Monoclinic Pd3P2I2 from first principles

Pd3P2I2 was built from Ni3P2I2 (C2/m; itself made from Cr3Te4 by substitution) by replacing Ni by Pd.

We optimised the atoms and lattice with plane-wave PBE in VASP, keeping the symmetry. For comparison we relaxed it with the machine-learned potential PET-OMat-S.

Computing times, on virtual CPUs of a shared server
Method | k-points | One run
PBE (VASP) | 11×8×11 | 2.5 min on 8 CPUs
PET-OMat-S | n/a | under 1 s on 1 CPU
One run is the wall time to compute the 7-atom cell from scratch, at fixed geometry with those k-points, plus any analysis of its bands, orbitals and charges, which differs between methods.

A machine-learned potential finds that this structure, once disturbed, distorts and gains at least 46 meV per atom. The density of states is a broadened average over interpolated bands, and can be 20% or more from the value at the Fermi level itself. The formation energy's elemental references include the I2 molecule and orthorhombic P.

The crystal is monoclinic, C2/m (No. 12), with a = 12.703 Å, b = 3.725 Å, c = 7.000 Å, β = 105.2°. Its sites are P 4i (0.8394, 0, 0.108); Pd 2a (0, 0, 0), 4i (0.2578, 0, 0.228); I 4i (0.6124, 0, 0.355).

Formation energy (eV/atom): PBE gives −0.203, PET-OMat-S gives −0.224
Volume per atom (Å³): PBE gives 22.83, PET-OMat-S gives 22.73
Density of states at E_F (states/eV per atom): PBE gives 0.45

It has no band gap in PBE.

At 0 K, PET-OMat-S finds almost no stiffness against one strain.